Crystal record: NaPbTlBr6 (P312)

This crystal was modelled from RbPbTlBr6 (P312) by replacing Rb by Na.

How was it computed?
Structure relaxed by r2SCAN in our DFT code. Relaxed separately: the hybrid HSE06 (our DFT code) and PBEsol (our DFT code).

Computing times, on virtual CPUs of a shared Intel Xeon server
Method | k-points | One run
r2SCAN (our DFT code) | 4×4×4 | 1.9 min on 1 CPU
PBEsol (our DFT code) | 4×4×4 | 58 s on 1 CPU
DD-r2SCANH (VASP) | 2×2×2 | not given
HSE06 (our DFT code) | 3×3×3 | 4.2 min on 1 CPU
One run is the wall time to compute the 9-atom cell from scratch, at fixed geometry with those k-points, plus any analysis of its bands, orbitals and charges, which differs between methods. One run of DD-r2SCANH (VASP) leaves out the run for its permittivity. Semilocal runs correct the energies, forces and stresses of HSE06 (our DFT code) for a coarse k-mesh, and a single run's time leaves them out.

Spin-orbit coupling is left out of the properties listed below, though the crystal holds Pb and Tl. The formation energy's elemental references include the Br2 molecule. The HSE06 k-mesh is coarse, which can put its gap about 0.05 eV off.

Where are the atoms?
The crystal is trigonal (P312). Its primitive cell in fractional coordinates:
a, b, c = 7.353, 7.353, 6.582 Å; α, β, γ = 90°, 90°, 120°
Br 0.0259 0.3593 0.2532
Br 0.6407 0.6665 0.2532
Br 0.3335 0.9741 0.2532
Br 0.6407 0.9741 0.7468
Br 0.3335 0.3593 0.7468
Br 0.0259 0.6665 0.7468
Na 0 0 0
Tl 0.3333 0.6667 0.5
Pb 0.6667 0.3333 0.5

What does the calculation predict?
Property | r2SCAN | HSE06 | PBEsol
Band gap (eV) | 1.24 | 1.98 | 0.96
Formation energy (eV/atom) | −1.118 | −0.989 | −0.973
Volume per atom (Å³) | 34.24 | 35.12 | 33.53
Bulk modulus (GPa) | n/a | 14 | 15
Harmonic-mean electron mass (m_e) | 0.692 | 0.687 | 0.632
Harmonic-mean hole mass (m_e) | 1.83 | n/a | 1.66

In r2SCAN the gap is indirect; the valence edge is mainly Br p; the conduction edge is mainly Br p and Tl s. The hybrid DD-r2SCANH in the program VASP disagrees on the band gap, giving 2.63 eV.

What is known of its stability?
At 0 K, r2SCAN finds a vibration that is very soft or unstable, though HSE06 finds no imaginary vibration at the zone centre.